Relaxed structures: FeCoB2

Biaxial strain was applied to FeCoB2 in the (010) plane. Positive strain is tensile. Indices refer to the conventional cell of the ordered crystal (Pmn21). The atoms and the rest of the lattice relaxed, so that the only stress is the imposed one.

FeCoB2 (Pmn21), -1.5% biaxial strain in the (010) plane, spin-polarized, relaxed in PBEsol (VASP):
{"group": "Pmn2_1", "cell": {"a": 2.941, "b": 5.314, "c": 3.865}, "sites": [["B", "2a", 0, 0.2105, 0.6242], ["B", "2a", 0, 0.7215, 0.8765], ["Co", "2a", 0, 0.0747, 0.123], ["Fe", "2a", 0, 0.5685, 0.3763]]}

FeCoB2 (Pmn21), -0.75% biaxial strain in the (010) plane, spin-polarized, relaxed in PBEsol (VASP):
{"group": "Pmn2_1", "cell": {"a": 2.963, "b": 5.264, "c": 3.894}, "sites": [["B", "2a", 0, 0.2104, 0.6236], ["B", "2a", 0, 0.7215, 0.8769], ["Co", "2a", 0, 0.075, 0.1241], ["Fe", "2a", 0, 0.5691, 0.3754]]}

FeCoB2 (Pmn21), +0.75% biaxial strain in the (010) plane, spin-polarized, relaxed in PBEsol (VASP):
{"group": "Pmn2_1", "cell": {"a": 3.008, "b": 5.168, "c": 3.953}, "sites": [["B", "2a", 0, 0.21, 0.6224], ["B", "2a", 0, 0.7213, 0.8775], ["Co", "2a", 0, 0.076, 0.1267], ["Fe", "2a", 0, 0.5705, 0.3734]]}

FeCoB2 (Pmn21), +1.5% biaxial strain in the (010) plane, spin-polarized, relaxed in PBEsol (VASP):
{"group": "Pmn2_1", "cell": {"a": 3.03, "b": 5.125, "c": 3.983}, "sites": [["B", "2a", 0, 0.2096, 0.6219], ["B", "2a", 0, 0.7213, 0.8778], ["Co", "2a", 0, 0.0766, 0.1279], ["Fe", "2a", 0, 0.5712, 0.3724]]}

FeCoB2 (Pmn21), +1.5% biaxial strain in the (010) plane, other dimensions held, spin-polarized, relaxed in PBEsol (VASP):
{"group": "Pmn2_1", "cell": {"a": 3.03, "b": 5.215, "c": 3.983}, "sites": [["B", "2a", 0, 0.2098, 0.6216], ["B", "2a", 0, 0.7219, 0.8783], ["Co", "2a", 0, 0.0758, 0.1266], ["Fe", "2a", 0, 0.57, 0.3736]]}
